Relaxed structures: SrSnS2

Films of SrSnS2 were cut with (010), (100) or (110) faces. Each has the bulk's composition, and bare surfaces. Indices refer to the conventional cell of the ordered crystal (Pmn21). On the cubic axes of the simpler crystal in which Sr and Sn aren't told apart, (010) is of the type {100}, (100) is of the type {110} and (110) is of the type {221}. The in-plane lattice was held at the bulk's, and all atoms relaxed.

The (010) surface of SrSnS2 (Pmn21), 11.8 Å film, relaxed in PBEsol (our DFT code):
8
Lattice="4.1731 0 0 0 4.1413 0 0 0 21.8015" pbc="T T F"
S 2.086 2.071 6.497
Sr 0.014 0 6.589
S 0.246 0 9.425
Sn 2.081 2.071 9.369
Sn 4.168 0 12.433
S 2.332 2.071 12.377
Sr 2.101 2.071 15.213
S 0 0 15.304

The (010) surface of SrSnS2 (Pmn21), 11.8 Å film, relaxed in r2SCAN (our DFT code):
8
Lattice="4.2883 0 0 0 4.1737 0 0 0 21.8015" pbc="T T F"
S 2.114 2.087 6.403
Sr 4.28 0 6.496
S 0.362 0 9.33
Sn 2.082 2.087 9.264
Sn 4.226 0 12.538
S 2.506 2.087 12.472
Sr 2.136 2.087 15.305
S 4.258 0 15.399

The (010) surface of SrSnS2 (Pmn21), 11.8 Å film, relaxed in WC (SIESTA):
8
Lattice="4.1638 0 0 0 4.1654 0 0 0 21.8015" pbc="T T F"
S 2.129 2.083 6.466
Sr 0.051 0 6.578
S 0.107 0 9.433
Sn 2.13 2.083 9.385
Sn 0.048 0 12.416
S 2.189 2.083 12.369
Sr 2.133 2.083 15.223
S 0.047 0 15.336

The (100) surface of SrSnS2 (Pmn21), 10.4 Å film, relaxed in WC (SIESTA) (doubtful):
20
Lattice="11.8413 0 0 0 4.1638 0 0 0 21.2831" pbc="T T F"
S 1.54 2.146 6.529
Sn 4.177 2.145 6.539
S 7.573 2.145 6.517
Sr 10.436 2.145 6.584
Sn 7.433 0.063 8.287
S 4.44 0.063 8.366
S 10.358 0.063 8.497
Sr 1.531 0.064 8.595
S 1.283 2.146 10.642
Sn 4.688 2.147 10.642
S 7.206 2.147 10.642
Sr 10.195 2.145 10.642
Sr 1.531 0.064 12.688
S 10.358 0.063 12.786
S 4.44 0.063 12.917
Sn 7.433 0.063 12.996
Sn 4.177 2.145 14.744
Sr 10.436 2.145 14.699
S 1.54 2.146 14.754
S 7.573 2.145 14.766

The (110) surface of SrSnS2 (Pmn21), 11.7 Å film, relaxed in PBEsol (our DFT code):
24
Lattice="4.1731 0 0 0 12.4896 0 0 0 23.7787" pbc="T T F"
Sr 2.15 1.828 6.785
S 0.063 8.464 6.811
Sn 0.064 5.941 7.185
S 2.15 11.708 7.521
Sn 2.15 9.152 8.321
S 0.064 2.593 8.408
S 2.15 5.989 8.804
Sr 0.064 12.291 9.515
Sr 2.15 3.486 10.386
S 0.064 9.803 10.956
Sn 0.064 6.991 11.226
S 2.15 0.646 11.463
S 0.064 4.161 12.315
Sn 2.15 10.306 12.552
S 2.15 7.494 12.823
Sr 0.064 1.321 13.393
Sr 2.15 5.006 14.264
S 0.064 11.308 14.975
S 2.15 2.214 15.37
Sn 0.063 8.145 15.458
S 0.063 5.589 16.257
Sn 2.15 11.355 16.594
Sr 0.064 2.979 16.994
S 2.15 8.832 16.968

The (110) surface of SrSnS2 (Pmn21), 11.7 Å film, relaxed in r2SCAN (our DFT code):
24
Lattice="4.2883 0 0 0 12.629 0 0 0 23.7787" pbc="T T F"
Sr 2.209 1.57 6.795
S 0.065 8.454 6.807
Sn 0.065 5.883 6.855
S 2.209 11.583 7.685
S 0.065 2.406 8.34
Sn 2.209 9.042 8.308
S 2.209 5.744 8.388
Sr 0.065 12.349 9.661
Sr 2.209 3.464 10.312
Sn 0.065 7.232 10.971
S 0.065 9.948 11.243
S 2.209 0.644 11.565
S 0.065 4.217 12.214
S 2.209 7.542 12.536
Sn 2.209 10.257 12.808
Sr 0.065 1.397 13.467
Sr 2.209 5.141 14.118
S 2.209 2.455 15.439
S 0.065 11.746 15.391
Sn 0.065 8.448 15.471
S 0.065 5.907 16.094
Sn 2.209 11.607 16.924
Sr 0.065 3.29 16.984
S 2.209 9.036 16.972

The (110) surface of SrSnS2 (Pmn21), 11.7 Å film, relaxed in WC (SIESTA):
24
Lattice="4.1638 0 0 0 12.5525 0 0 0 23.7787" pbc="T T F"
S 0.063 8.496 6.75
Sr 2.145 1.869 6.754
Sn 0.063 5.958 7.218
S 2.145 11.817 7.468
Sn 2.145 9.205 8.316
S 0.063 2.656 8.392
S 2.145 6.079 8.904
Sr 0.063 12.373 9.467
Sr 2.145 3.51 10.396
S 0.063 9.836 10.857
Sn 0.063 6.997 11.266
S 2.145 0.663 11.437
S 0.063 4.168 12.341
Sn 2.145 10.387 12.513
S 2.145 7.548 12.922
Sr 0.063 1.321 13.383
Sr 2.145 5.011 14.312
S 0.063 11.304 14.875
S 2.145 2.175 15.386
Sn 0.063 8.179 15.463
S 0.063 5.566 16.31
Sn 2.145 11.425 16.561
Sr 0.063 2.962 17.025
S 2.145 8.888 17.029
